Relaxed structures: TiGe2

A uniaxial stress strained TiGe2 along [100]. Positive strain is tensile. The atoms and the rest of the lattice relaxed, so that the only stress is the imposed one.

TiGe2 (Fddd), relaxed in LDA (VASP):
{"group": "Fddd", "origin": 2, "cell": {"a": 4.982, "b": 8.485, "c": 8.667}, "sites": [["Ge", "16f", 0.125, 0.2952, 0.125], ["Ti", "8b", 0.125, 0.125, 0.625]]}

TiGe2 (Fddd), relaxed in r2SCAN+rVV10 (our DFT code):
{"group": "Fddd", "origin": 2, "cell": {"a": 5.027, "b": 8.588, "c": 8.716}, "sites": [["Ge", "16f", 0.125, 0.2937, 0.125], ["Ti", "8b", 0.125, 0.125, 0.625]]}

TiGe2 (Fddd), relaxed in HSE06 (our DFT code):
{"group": "Fddd", "origin": 2, "cell": {"a": 5.043, "b": 8.598, "c": 8.678}, "sites": [["Ge", "16f", 0.125, 0.2948, 0.125], ["Ti", "8b", 0.125, 0.125, 0.625]]}

TiGe2 (Fddd), relaxed in HISS+SOC (our DFT code):
{"group": "Fddd", "origin": 2, "cell": {"a": 5.02, "b": 8.581, "c": 8.603}, "sites": [["Ge", "16f", 0.125, 0.2948, 0.125], ["Ti", "8b", 0.125, 0.125, 0.625]]}

TiGe2 (Fddd), +1% uniaxial strain along [100], relaxed in r2SCAN (our DFT code):
{"group": "Fddd", "origin": 2, "cell": {"a": 5.095, "b": 8.623, "c": 8.71}, "sites": [["Ge", "16f", 0.125, 0.2944, 0.125], ["Ti", "8b", 0.125, 0.125, 0.625]]}

TiGe2 (Fddd), +1% uniaxial strain along [100], relaxed in PBEsol (our DFT code):
{"group": "Fddd", "origin": 2, "cell": {"a": 5.051, "b": 8.524, "c": 8.696}, "sites": [["Ge", "16f", 0.125, 0.2947, 0.125], ["Ti", "8b", 0.125, 0.125, 0.625]]}

TiGe2 (Fddd), +1% uniaxial strain along [100], relaxed in r2SCAN+rVV10 (our DFT code):
{"group": "Fddd", "origin": 2, "cell": {"a": 5.077, "b": 8.587, "c": 8.693}, "sites": [["Ge", "16f", 0.125, 0.2943, 0.125], ["Ti", "8b", 0.125, 0.125, 0.625]]}

TiGe2 (Fddd), +1% uniaxial strain along [100], relaxed in HSE06 (our DFT code):
{"group": "Fddd", "origin": 2, "cell": {"a": 5.093, "b": 8.603, "c": 8.651}, "sites": [["Ge", "16f", 0.125, 0.2955, 0.125], ["Ti", "8b", 0.125, 0.125, 0.625]]}

TiGe2 (Fddd), +1% uniaxial strain along [100], relaxed in HISS+SOC (our DFT code):
{"group": "Fddd", "origin": 2, "cell": {"a": 5.07, "b": 8.577, "c": 8.588}, "sites": [["Ge", "16g", 0.125, 0.125, 0.4544], ["Ti", "8a", 0.125, 0.125, 0.125]]}

TiGe2 (Fddd), +2% uniaxial strain along [100], relaxed in r2SCAN (our DFT code):
{"group": "Fddd", "origin": 2, "cell": {"a": 5.146, "b": 8.62, "c": 8.691}, "sites": [["Ge", "16f", 0.125, 0.295, 0.125], ["Ti", "8b", 0.125, 0.125, 0.625]]}

TiGe2 (Fddd), +2% uniaxial strain along [100], relaxed in PBEsol (our DFT code):
{"group": "Fddd", "origin": 2, "cell": {"a": 5.101, "b": 8.522, "c": 8.674}, "sites": [["Ge", "16f", 0.125, 0.2953, 0.125], ["Ti", "8b", 0.125, 0.125, 0.625]]}

TiGe2 (Fddd), +2% uniaxial strain along [100], relaxed in r2SCAN+rVV10 (our DFT code):
{"group": "Fddd", "origin": 2, "cell": {"a": 5.127, "b": 8.585, "c": 8.673}, "sites": [["Ge", "16f", 0.125, 0.2948, 0.125], ["Ti", "8b", 0.125, 0.125, 0.625]]}

TiGe2 (Fddd), +2% uniaxial strain along [100], relaxed in HSE06 (our DFT code):
{"group": "Fddd", "origin": 2, "cell": {"a": 5.143, "b": 8.609, "c": 8.627}, "sites": [["Ge", "16f", 0.125, 0.2962, 0.125], ["Ti", "8b", 0.125, 0.125, 0.625]]}

TiGe2 (Fddd), +2% uniaxial strain along [100], relaxed in HISS+SOC (our DFT code):
{"group": "Fddd", "origin": 2, "cell": {"a": 5.12, "b": 8.556, "c": 8.593}, "sites": [["Ge", "16g", 0.125, 0.125, 0.4537], ["Ti", "8a", 0.125, 0.125, 0.125]]}

TiGe2 (Fddd), +3% uniaxial strain along [100], relaxed in r2SCAN (our DFT code):
{"group": "Fddd", "origin": 2, "cell": {"a": 5.196, "b": 8.618, "c": 8.672}, "sites": [["Ge", "16f", 0.125, 0.2955, 0.125], ["Ti", "8b", 0.125, 0.125, 0.625]]}

TiGe2 (Fddd), +3% uniaxial strain along [100], relaxed in PBEsol (our DFT code):
{"group": "Fddd", "origin": 2, "cell": {"a": 5.151, "b": 8.519, "c": 8.655}, "sites": [["Ge", "16f", 0.125, 0.2958, 0.125], ["Ti", "8b", 0.125, 0.125, 0.625]]}

TiGe2 (Fddd), +3% uniaxial strain along [100], relaxed in LDA (VASP):
{"group": "Fddd", "origin": 2, "cell": {"a": 5.132, "b": 8.476, "c": 8.602}, "sites": [["Ge", "16f", 0.125, 0.2969, 0.125], ["Ti", "8b", 0.125, 0.125, 0.625]]}

TiGe2 (Fddd), +3% uniaxial strain along [100], relaxed in r2SCAN+rVV10 (our DFT code):
{"group": "Fddd", "origin": 2, "cell": {"a": 5.178, "b": 8.582, "c": 8.656}, "sites": [["Ge", "16f", 0.125, 0.2953, 0.125], ["Ti", "8b", 0.125, 0.125, 0.625]]}

TiGe2 (Fddd), +3% uniaxial strain along [100], relaxed in HSE06 (our DFT code):
{"group": "Fddd", "origin": 2, "cell": {"a": 5.194, "b": 8.605, "c": 8.613}, "sites": [["Ge", "16g", 0.125, 0.125, 0.4531], ["Ti", "8a", 0.125, 0.125, 0.125]]}

TiGe2 (Fddd), +3% uniaxial strain along [100], relaxed in HISS+SOC (our DFT code):
{"group": "Fddd", "origin": 2, "cell": {"a": 5.171, "b": 8.537, "c": 8.594}, "sites": [["Ge", "16g", 0.125, 0.125, 0.4531], ["Ti", "8a", 0.125, 0.125, 0.125]]}

TiGe2 (Fddd), +3% uniaxial strain along [100], other dimensions held, relaxed in r2SCAN (our DFT code):
{"group": "Fddd", "origin": 2, "cell": {"a": 5.196, "b": 8.625, "c": 8.732}, "sites": [["Ge", "16f", 0.125, 0.2954, 0.125], ["Ti", "8b", 0.125, 0.125, 0.625]]}

TiGe2 (Fddd), +3% uniaxial strain along [100], other dimensions held, relaxed in PBEsol (our DFT code):
{"group": "Fddd", "origin": 2, "cell": {"a": 5.151, "b": 8.526, "c": 8.72}, "sites": [["Ge", "16f", 0.125, 0.2956, 0.125], ["Ti", "8b", 0.125, 0.125, 0.625]]}

TiGe2 (Fddd), +3% uniaxial strain along [100], other dimensions held, relaxed in r2SCAN+rVV10 (our DFT code):
{"group": "Fddd", "origin": 2, "cell": {"a": 5.178, "b": 8.589, "c": 8.715}, "sites": [["Ge", "16f", 0.125, 0.2952, 0.125], ["Ti", "8b", 0.125, 0.125, 0.625]]}

TiGe2 (Fddd), +3% uniaxial strain along [100], other dimensions held, relaxed in HSE06 (our DFT code):
{"group": "Fddd", "origin": 2, "cell": {"a": 5.194, "b": 8.598, "c": 8.678}, "sites": [["Ge", "16f", 0.125, 0.2966, 0.125], ["Ti", "8b", 0.125, 0.125, 0.625]]}

TiGe2 (Fddd), +3% uniaxial strain along [100], other dimensions held, relaxed in HISS+SOC (our DFT code):
{"group": "Fddd", "origin": 2, "cell": {"a": 5.171, "b": 8.581, "c": 8.603}, "sites": [["Ge", "16f", 0.125, 0.2967, 0.125], ["Ti", "8b", 0.125, 0.125, 0.625]]}
